Relaxed structures: MgTi5

In MgTi5 at 10 GPa, every Mg atom was replaced by Al, Cd or In. Each began in the structure of MgTi5, and the atoms and the lattice relaxed at 10 GPa within its symmetry.

MgTi5 (P-6m2), at 10 GPa, relaxed in OFR2 (VASP):
{"group": "P-6m2", "cell": {"a": 2.849, "c": 13.838}, "sites": [["Mg", "1a", 0, 0, 0], ["Ti", "1d", "1/3", "2/3", 0.5], ["Ti", "2g", 0, 0, 0.3361], ["Ti", "2h", "1/3", "2/3", 0.178]]}

MgTi5 (P-6m2), at 10 GPa, relaxed in LAK (VASP):
{"group": "P-6m2", "cell": {"a": 2.903, "c": 14.092}, "sites": [["Mg", "1a", 0, 0, 0], ["Ti", "1d", "1/3", "2/3", 0.5], ["Ti", "2g", 0, 0, 0.3345], ["Ti", "2h", "1/3", "2/3", 0.1769]]}

MgTi5 (P-6m2), at 10 GPa, relaxed in LDA (CP2K):
{"group": "P-6m2", "cell": {"a": 2.8, "c": 13.765}, "sites": [["Mg", "1a", 0, 0, 0], ["Ti", "1d", "1/3", "2/3", 0.5], ["Ti", "2g", 0, 0, 0.3371], ["Ti", "2h", "1/3", "2/3", 0.179]]}

AlTi5 (P-6m2), at 10 GPa, relaxed in r2SCAN (our DFT code):
{"group": "P-6m2", "cell": {"a": 2.851, "c": 13.525}, "sites": [["Al", "1a", 0, 0, 0], ["Ti", "1d", "1/3", "2/3", 0.5], ["Ti", "2g", 0, 0, 0.3315], ["Ti", "2h", "1/3", "2/3", 0.1661]]}

AlTi5 (P-6m2), at 10 GPa, relaxed in PBEsol (our DFT code):
{"group": "P-6m2", "cell": {"a": 2.821, "c": 13.443}, "sites": [["Al", "1a", 0, 0, 0], ["Ti", "1d", "1/3", "2/3", 0.5], ["Ti", "2g", 0, 0, 0.332], ["Ti", "2h", "1/3", "2/3", 0.1666]]}

AlTi5 (P-6m2), at 10 GPa, relaxed in optB88-vdW (Quantum ESPRESSO):
{"group": "P-6m2", "cell": {"a": 2.837, "c": 13.528}, "sites": [["Al", "1a", 0, 0, 0], ["Ti", "1d", "1/3", "2/3", 0.5], ["Ti", "2g", 0, 0, 0.332], ["Ti", "2h", "1/3", "2/3", 0.1664]]}

AlTi5 (P-6m2), at 10 GPa, relaxed in OFR2 (VASP):
{"group": "P-6m2", "cell": {"a": 2.834, "c": 13.477}, "sites": [["Al", "1a", 0, 0, 0], ["Ti", "1d", "1/3", "2/3", 0.5], ["Ti", "2g", 0, 0, 0.3315], ["Ti", "2h", "1/3", "2/3", 0.166]]}

AlTi5 (P-6m2), at 10 GPa, relaxed in LAK (VASP):
{"group": "P-6m2", "cell": {"a": 2.883, "c": 13.686}, "sites": [["Al", "1a", 0, 0, 0], ["Ti", "1d", "1/3", "2/3", 0.5], ["Ti", "2g", 0, 0, 0.3299], ["Ti", "2h", "1/3", "2/3", 0.1648]]}

AlTi5 (P-6m2), at 10 GPa, relaxed in HSE06 (our DFT code):
{"group": "P-6m2", "cell": {"a": 2.849, "c": 13.534}, "sites": [["Al", "1a", 0, 0, 0], ["Ti", "1d", "1/3", "2/3", 0.5], ["Ti", "2g", 0, 0, 0.3296], ["Ti", "2h", "1/3", "2/3", 0.1659]]}

AlTi5 (P-6m2), at 10 GPa, relaxed in LDA (CP2K):
{"group": "P-6m2", "cell": {"a": 2.788, "c": 13.359}, "sites": [["Al", "1a", 0, 0, 0], ["Ti", "1d", "1/3", "2/3", 0.5], ["Ti", "2g", 0, 0, 0.3319], ["Ti", "2h", "1/3", "2/3", 0.166]]}

CdTi5 (P-6m2), at 10 GPa, relaxed in r2SCAN (our DFT code):
{"group": "P-6m2", "cell": {"a": 2.876, "c": 13.83}, "sites": [["Cd", "1a", 0, 0, 0], ["Ti", "1d", "1/3", "2/3", 0.5], ["Ti", "2g", 0, 0, 0.3355], ["Ti", "2h", "1/3", "2/3", 0.1775]]}

CdTi5 (P-6m2), at 10 GPa, relaxed in PBEsol (our DFT code):
{"group": "P-6m2", "cell": {"a": 2.839, "c": 13.745}, "sites": [["Cd", "1a", 0, 0, 0], ["Ti", "1d", "1/3", "2/3", 0.5], ["Ti", "2g", 0, 0, 0.3358], ["Ti", "2h", "1/3", "2/3", 0.1773]]}

CdTi5 (P-6m2), at 10 GPa, relaxed in optB88-vdW (Quantum ESPRESSO):
{"group": "P-6m2", "cell": {"a": 2.861, "c": 13.825}, "sites": [["Cd", "1a", 0, 0, 0], ["Ti", "1d", "1/3", "2/3", 0.5], ["Ti", "2g", 0, 0, 0.3363], ["Ti", "2h", "1/3", "2/3", 0.1781]]}

CdTi5 (P-6m2), at 10 GPa, relaxed in OFR2 (VASP):
{"group": "P-6m2", "cell": {"a": 2.856, "c": 13.772}, "sites": [["Cd", "1a", 0, 0, 0], ["Ti", "1d", "1/3", "2/3", 0.5], ["Ti", "2g", 0, 0, 0.3353], ["Ti", "2h", "1/3", "2/3", 0.1769]]}

CdTi5 (P-6m2), at 10 GPa, relaxed in LAK (VASP):
{"group": "P-6m2", "cell": {"a": 2.922, "c": 14.071}, "sites": [["Cd", "1a", 0, 0, 0], ["Ti", "1d", "1/3", "2/3", 0.5], ["Ti", "2g", 0, 0, 0.3345], ["Ti", "2h", "1/3", "2/3", 0.1777]]}

CdTi5 (P-6m2), at 10 GPa, relaxed in HSE06 (our DFT code):
{"group": "P-6m2", "cell": {"a": 2.875, "c": 13.851}, "sites": [["Cd", "1a", 0, 0, 0], ["Ti", "1d", "1/3", "2/3", 0.5], ["Ti", "2g", 0, 0, 0.3342], ["Ti", "2h", "1/3", "2/3", 0.178]]}

CdTi5 (P-6m2), at 10 GPa, relaxed in LDA (CP2K):
{"group": "P-6m2", "cell": {"a": 2.812, "c": 13.661}, "sites": [["Cd", "1a", 0, 0, 0], ["Ti", "1d", "1/3", "2/3", 0.5], ["Ti", "2g", 0, 0, 0.3361], ["Ti", "2h", "1/3", "2/3", 0.1776]]}

InTi5 (P-6m2), at 10 GPa, relaxed in r2SCAN (our DFT code):
{"group": "P-6m2", "cell": {"a": 2.92, "c": 13.666}, "sites": [["In", "1a", 0, 0, 0], ["Ti", "1d", "1/3", "2/3", 0.5], ["Ti", "2g", 0, 0, 0.336], ["Ti", "2h", "1/3", "2/3", 0.1766]]}

InTi5 (P-6m2), at 10 GPa, relaxed in PBEsol (our DFT code):
{"group": "P-6m2", "cell": {"a": 2.89, "c": 13.549}, "sites": [["In", "1a", 0, 0, 0], ["Ti", "1d", "1/3", "2/3", 0.5], ["Ti", "2g", 0, 0, 0.3365], ["Ti", "2h", "1/3", "2/3", 0.1769]]}

InTi5 (P-6m2), at 10 GPa, relaxed in optB88-vdW (Quantum ESPRESSO):
{"group": "P-6m2", "cell": {"a": 2.912, "c": 13.627}, "sites": [["In", "1a", 0, 0, 0], ["Ti", "1d", "1/3", "2/3", 0.5], ["Ti", "2g", 0, 0, 0.3369], ["Ti", "2h", "1/3", "2/3", 0.1776]]}

InTi5 (P-6m2), at 10 GPa, relaxed in OFR2 (VASP):
{"group": "P-6m2", "cell": {"a": 2.9, "c": 13.619}, "sites": [["In", "1a", 0, 0, 0], ["Ti", "1d", "1/3", "2/3", 0.5], ["Ti", "2g", 0, 0, 0.3357], ["Ti", "2h", "1/3", "2/3", 0.176]]}

InTi5 (P-6m2), at 10 GPa, relaxed in LAK (VASP):
{"group": "P-6m2", "cell": {"a": 2.963, "c": 13.848}, "sites": [["In", "1a", 0, 0, 0], ["Ti", "1d", "1/3", "2/3", 0.5], ["Ti", "2g", 0, 0, 0.3347], ["Ti", "2h", "1/3", "2/3", 0.1763]]}

InTi5 (P-6m2), at 10 GPa, relaxed in HSE06 (our DFT code):
{"group": "P-6m2", "cell": {"a": 2.913, "c": 13.684}, "sites": [["In", "1a", 0, 0, 0], ["Ti", "1d", "1/3", "2/3", 0.5], ["Ti", "2g", 0, 0, 0.3343], ["Ti", "2h", "1/3", "2/3", 0.1763]]}

InTi5 (P-6m2), at 10 GPa, relaxed in LDA (CP2K):
{"group": "P-6m2", "cell": {"a": 2.866, "c": 13.428}, "sites": [["In", "1a", 0, 0, 0], ["Ti", "1d", "1/3", "2/3", 0.5], ["Ti", "2g", 0, 0, 0.3368], ["Ti", "2h", "1/3", "2/3", 0.1771]]}
